Relaxed structures: ScAgSe2

Films of ScAgSe2 with (001) faces were cut to different thicknesses. Each has the bulk's composition, and bare surfaces. The in-plane lattice was held at the bulk's, and all atoms relaxed.

The (001) surface of ScAgSe2 (P212121), 6.5 Å film, relaxed in HSE06:
8
Lattice="3.9981 0 0 0 6.8041 0 0 0 18.7636" pbc="T T F"
Se 2.999 6.431 6.314
Ag 2.999 1.717 7.688
Sc 1 5.715 7.858
Se 2.999 3.982 8.84
Se 1 0.58 9.924
Sc 2.999 2.312 10.905
Ag 1 5.119 11.076
Se 1 3.029 12.45

The (001) surface of ScAgSe2 (P212121), 6.5 Å film, relaxed in PBEsol:
8
Lattice="3.9667 0 0 0 6.5588 0 0 0 18.7636" pbc="T T F"
Se 2.975 6.286 6.245
Sc 0.992 5.569 7.771
Ag 2.975 1.46 8.043
Se 2.975 3.886 8.869
Se 0.992 0.607 9.895
Ag 0.992 4.739 10.72
Sc 2.975 2.29 10.993
Se 0.992 3.006 12.518

The (001) surface of ScAgSe2 (P212121), 6.5 Å film, relaxed in r2SCAN:
8
Lattice="3.9879 0 0 0 6.7763 0 0 0 18.7636" pbc="T T F"
Se 2.991 6.435 6.289
Ag 2.991 1.65 7.807
Sc 0.997 5.71 7.831
Se 2.991 3.977 8.852
Se 0.997 0.589 9.911
Sc 2.991 2.322 10.933
Ag 0.997 5.038 10.957
Se 0.997 3.047 12.475

The (001) surface of ScAgSe2 (P212121), 13.1 Å film, relaxed in HSE06:
16
Lattice="3.9981 0 0 0 6.8041 0 0 0 25.3125" pbc="T T F"
Se 3.25 5.929 6.31
Ag 3.248 1.177 7.749
Sc 1.251 5.211 7.86
Se 3.251 3.503 8.823
Se 1.251 0.157 9.88
Sc 3.251 1.773 10.955
Ag 3.236 5.184 11.056
Se 1.252 3.187 12.106
Se 3.251 0.215 13.206
Ag 1.237 5.022 14.256
Sc 1.252 1.629 14.358
Se 3.25 3.246 15.433
Se 1.252 6.703 16.489
Sc 3.25 4.995 17.453
Ag 1.249 2.225 17.563
Se 1.251 4.277 19.003

The (001) surface of ScAgSe2 (P212121), 13.1 Å film, relaxed in PBEsol:
16
Lattice="3.9667 0 0 0 6.5588 0 0 0 25.3125" pbc="T T F"
Se 3.221 5.714 6.287
Sc 1.237 5.005 7.848
Ag 3.224 0.959 7.986
Se 3.22 3.349 8.831
Se 1.239 0.12 9.904
Sc 3.222 1.725 11.009
Ag 3.231 4.988 10.989
Se 1.239 3.163 12.114
Se 3.222 0.117 13.199
Sc 1.239 1.555 14.304
Ag 1.248 4.85 14.323
Se 3.223 3.159 15.408
Se 1.236 6.489 16.482
Ag 1.241 2.32 17.327
Sc 3.221 4.833 17.465
Se 1.238 4.124 19.026

The (001) surface of ScAgSe2 (P212121), 13.1 Å film, relaxed in r2SCAN:
16
Lattice="3.9879 0 0 0 6.7763 0 0 0 25.3125" pbc="T T F"
Se 3.24 5.916 6.287
Ag 3.237 1.128 7.805
Sc 1.247 5.187 7.841
Se 3.241 3.477 8.814
Se 1.248 0.132 9.881
Sc 3.243 1.766 10.955
Ag 3.235 5.152 11.055
Se 1.249 3.195 12.104
Se 3.243 0.193 13.209
Ag 1.241 5.012 14.258
Sc 1.249 1.622 14.357
Se 3.242 3.256 15.432
Se 1.247 6.688 16.498
Ag 1.243 2.26 17.507
Sc 3.241 4.978 17.471
Se 1.246 4.248 19.025

The (001) surface of ScAgSe2 (P212121), 19.6 Å film, relaxed in HSE06:
24
Lattice="3.9981 0 0 0 6.8041 0 0 0 31.8613" pbc="T T F"
Se 3.026 6.267 6.257
Ag 3.155 1.543 7.687
Sc 1.015 5.543 7.797
Se 3.001 3.859 8.847
Se 1.067 0.547 9.738
Sc 3.07 2.022 10.909
Ag 3.809 5.365 11.034
Se 1.069 3.29 12.21
Se 3.073 0.317 13.047
Ag 1.928 4.953 14.191
Sc 1.092 1.579 14.357
Se 3.095 2.972 15.6
Se 0.903 6.374 16.261
Sc 2.906 4.981 17.505
Ag 2.07 1.551 17.671
Se 0.925 3.719 18.814
Se 2.929 6.692 19.652
Ag 0.189 1.963 20.827
Sc 0.928 5.424 20.952
Se 2.931 3.949 22.123
Se 0.997 0.457 23.015
Sc 2.983 2.14 24.064
Ag 0.843 4.945 24.174
Se 0.972 2.865 25.604

The (001) surface of ScAgSe2 (P212121), 19.6 Å film, relaxed in PBEsol:
24
Lattice="3.9667 0 0 0 6.5588 0 0 0 31.8613" pbc="T T F"
Se 3.041 6.053 6.255
Sc 1.046 5.345 7.813
Ag 3.161 1.322 7.939
Se 3.006 3.704 8.862
Se 1.132 0.505 9.806
Sc 3.115 1.983 10.991
Ag 3.665 5.17 10.972
Se 1.129 3.283 12.245
Se 3.127 0.235 13.063
Sc 1.179 1.529 14.333
Ag 1.854 4.822 14.324
Se 3.162 2.927 15.573
Se 0.805 6.206 16.288
Ag 2.113 1.542 17.538
Sc 2.788 4.809 17.529
Se 0.84 3.514 18.799
Se 2.837 0.004 19.616
Ag 0.302 1.89 20.889
Sc 0.851 5.262 20.871
Se 2.835 3.785 22.055
Se 0.961 0.425 22.999
Ag 0.806 4.602 23.922
Sc 2.921 2.066 24.049
Se 0.925 2.773 25.606

The (001) surface of ScAgSe2 (P212121), 19.6 Å film, relaxed in r2SCAN:
24
Lattice="3.9879 0 0 0 6.7763 0 0 0 31.8613" pbc="T T F"
Se 3.034 6.251 6.23
Ag 3.149 1.491 7.735
Sc 1.029 5.518 7.777
Se 3.008 3.83 8.828
Se 1.082 0.52 9.742
Sc 3.073 2.018 10.908
Ag 3.726 5.341 11.014
Se 1.078 3.31 12.199
Se 3.075 0.301 13.044
Ag 1.891 4.949 14.206
Sc 1.099 1.585 14.345
Se 3.097 2.986 15.59
Se 0.891 6.374 16.272
Sc 2.889 4.973 17.516
Ag 2.097 1.561 17.655
Se 0.913 3.689 18.818
Se 2.91 6.698 19.662
Ag 0.262 1.953 20.847
Sc 0.915 5.406 20.954
Se 2.906 3.909 22.12
Se 0.98 0.442 23.034
Sc 2.959 2.13 24.084
Ag 0.839 4.879 24.126
Se 0.954 2.863 25.631
